Computed properties of BaLaBiH8 (C2)

BaLaBiH8 was derived from BaLa2Cl8 (C2/m) by replacing 50% of the La by Bi in an ordered pattern, then replacing Cl by H.

We optimised the atoms and lattice with plane-wave PBEsol in GPAW, keeping the symmetry. For comparison we relaxed it with the machine-learned potential MACE-MPA-0.

Computing times, on virtual CPUs of a shared server
Method | k-points | One run
PBEsol (GPAW) | 5×5×6 | 15 min on 2 CPUs
MACE-MPA-0 | n/a | under 1 s on 1 CPU
One run is the wall time to compute the 11-atom cell from scratch, at fixed geometry with those k-points, plus any analysis of its bands, orbitals and charges, which differs between methods.

A machine-learned potential finds that this structure, once disturbed, distorts and gains at least 41 meV per atom. Spin-orbit coupling is left out of the properties listed below, though the crystal holds Bi. In PBEsol, the valence edge lies off the points of symmetry and was only roughly located, which at times puts the hole mass 10% or more off.

The crystal is monoclinic (C2). Its primitive cell in POSCAR format:
BaLaBiH8
1.0
-5.3513 -0.744 3.3438
5.3513 -0.744 3.3438
0 4.1876 0.0459
H Ba Bi La
8 1 1 1
Direct
0.6959 0.9486 0.4406
0.9543 0.687 0.4568
0.6115 0.5938 0.7875
0.2379 0.7621 0
0.7391 0.2609 0
0.4062 0.3885 0.2125
0.0514 0.3041 0.5594
0.313 0.0457 0.5432
0.9963 0.0037 0
0.6721 0.3279 0.5
0.3222 0.6778 0.5

La has 8 H at 2.28 to 2.36 Å; Bi has 8 H at 2.16 to 2.46 Å.

Property | PBEsol | MACE-MPA-0
Band gap (eV) | 0.79 | n/a
Formation energy (eV/atom) | −0.151 | −0.170
Volume per atom (Å³) | 13.66 | 14.41
Harmonic-mean electron mass (m_e) | 0.586 | n/a
Harmonic-mean hole mass (m_e) | 0.38 | n/a

In PBEsol the gap is indirect; the valence edge is mainly Bi s and H s; the conduction edge is mainly La d.

At 0 K, MACE-MPA-0 finds it unstable, with imaginary vibration at the zone centre (down to 731i cm⁻¹).